Relaxed structures: VMnFeGa

In VMnFeGa, one Mn atom in 8 was replaced by Mg or Ni. All runs used one cell of 32 atoms, in which the atoms and the lattice relaxed.

Mg substituting for Mn in VMnFeGa (F-43m), 1 in 8, spin-polarized, relaxed in PBEsol:
{"group": "F-43m", "cell": {"a": 11.431}, "sites": [["Fe", "4a", 0, 0, 0], ["Fe", "4b", 0, 0, 0.5], ["Fe", "24g", 0.0012, 0.25, 0.25], ["Ga", "16e", 0.1229, 0.1229, 0.8771], ["Ga", "16e", 0.1257, 0.1257, 0.3743], ["Mg", "4d", 0.25, 0.25, 0.75], ["Mn", "4c", 0.25, 0.25, 0.25], ["Mn", "24f", 0, 0, 0.25], ["V", "16e", 0.1193, 0.1193, 0.6193], ["V", "16e", 0.1237, 0.1237, 0.1237]]}

Mg substituting for Mn in VMnFeGa (F-43m), 1 in 8, spin-polarized, relaxed in r2SCAN (doubtful):
{"group": "F-43m", "cell": {"a": 11.985}, "sites": [["Fe", "4a", 0, 0, 0], ["Fe", "4b", 0, 0, 0.5], ["Fe", "24g", 0.0003, 0.25, 0.25], ["Ga", "16e", 0.1233, 0.1233, 0.8767], ["Ga", "16e", 0.1254, 0.1254, 0.3746], ["Mg", "4d", 0.25, 0.25, 0.75], ["Mn", "4c", 0.25, 0.25, 0.25], ["Mn", "24f", 0, 0, 0.2502], ["V", "16e", 0.1215, 0.1215, 0.6215], ["V", "16e", 0.1248, 0.1248, 0.1248]]}

Ni substituting for Mn in VMnFeGa (F-43m), 1 in 8, spin-polarized, relaxed in PBEsol:
{"group": "F-43m", "cell": {"a": 11.358}, "sites": [["Fe", "4a", 0, 0, 0], ["Fe", "4b", 0, 0, 0.5], ["Fe", "24g", 0.0002, 0.25, 0.25], ["Ga", "16e", 0.1255, 0.1255, 0.3745], ["Ga", "16e", 0.1256, 0.1256, 0.8744], ["Mn", "4c", 0.25, 0.25, 0.25], ["Mn", "24f", 0, 0, 0.2502], ["Ni", "4d", 0.25, 0.25, 0.75], ["V", "16e", 0.1222, 0.1222, 0.6222], ["V", "16e", 0.1239, 0.1239, 0.1239]]}

Ni substituting for Mn in VMnFeGa (F-43m), 1 in 8, spin-polarized, relaxed in r2SCAN (doubtful):
{"group": "F-43m", "cell": {"a": 11.883}, "sites": [["Fe", "4a", 0, 0, 0], ["Fe", "4b", 0, 0, 0.5], ["Fe", "24g", 0.0005, 0.25, 0.25], ["Ga", "16e", 0.125, 0.125, 0.375], ["Ga", "16e", 0.1285, 0.1285, 0.8715], ["Mn", "4c", 0.25, 0.25, 0.25], ["Mn", "24f", 0, 0, 0.2502], ["Ni", "4d", 0.25, 0.25, 0.75], ["V", "16e", 0.125, 0.125, 0.125], ["V", "16e", 0.1252, 0.1252, 0.6252]]}
